Crystal record: Sn2PtS4Se2 (Cm)

The starting structure is that of SnS2 (P-3m1), with 1/3 of the S replaced by Se and 1/3 of the Sn replaced by Pt in one ordered arrangement.

We optimised the atoms and lattice with plane-wave HSE06+D3 in VASP, keeping the symmetry. We then ran r2SCAN-L (VASP) and GLLB-SC (GPAW) on the result. For comparison we relaxed it with r2SCAN+D3(BJ) (our DFT code).

Computing times, on virtual CPUs of a shared AMD EPYC server
Method | k-points | One run
HSE06+D3 (VASP) | 4×3×4 | not given
r2SCAN+D3(BJ) (our DFT code) | 7×5×7 | 2.2 min on 1 CPU
r2SCAN-L (VASP) | 7×5×7 | not given
GLLB-SC (GPAW) | 7×5×7 | not given
HISS (our DFT code) | 4×3×4 | 65 s on 2 CPUs
One run is the wall time to compute the 9-atom cell from scratch, at fixed geometry with those k-points, plus any analysis of its bands, orbitals and charges, which differs between methods. Semilocal runs correct the energies, forces and stresses of HSE06+D3 (VASP) and HISS (our DFT code) for a coarse k-mesh, and a single run's time leaves them out.

Spin-orbit coupling is left out of the properties listed below, though the crystal holds Pt. The formation energy's elemental references include the S8 molecule. HSE06+D3 (VASP): In tests on layered crystals, this functional mostly had a layer's own lattice within 1%, but put the layers 2 to 3% too far apart. r2SCAN-L is an orbital-free form of r2SCAN, which takes the density's Laplacian in place of the kinetic energy density. r2SCAN-L typically makes a semiconductor's gap 0.8 eV too narrow. The HSE06+D3 k-mesh is coarse, which can put its gap about 0.05 eV off.

Method | Band gap (eV) | Formation energy (eV/atom) | Volume per atom (Å³) | Harmonic-mean electron mass (m_e)
HSE06+D3 | 1.92 | n/a | 22.99 | n/a
r2SCAN+D3(BJ) | 1.31 | −0.530 | 22.67 | 0.767
r2SCAN-L | 1.25 | n/a | n/a | 0.809
GLLB-SC | 1.83 | n/a | n/a | 0.800

In HSE06+D3 the gap is indirect. rVV10 in our DFT code disagrees on the band gap, giving 0.69 eV. The machine-learned potential PET-OMAD-S+D3(BJ) has no result, as it relaxes the crystal to another structure.

At 0 K, rVV10 in our DFT code finds no imaginary vibration at the zone centre.

The crystal is monoclinic (Cm). Its primitive cell in extended XYZ format, in Å:
9
Lattice="0 3.6582 0 -0.043 0 5.9881 9.4461 -1.8291 -0.0746" pbc="T T T"
S 8.518 0 1.137
S 7.445 1.829 4.473
S 4.117 0 4.489
S 0.874 1.829 4.725
Se 5.322 1.829 1.512
Se 1.928 0 1.508
Sn 6.291 0 5.83
Sn 3.138 1.829 0.006
Pt 9.382 1.829 5.887

Pt has 5 S at 2.39 to 2.40 and 1 Se at 2.48 Å.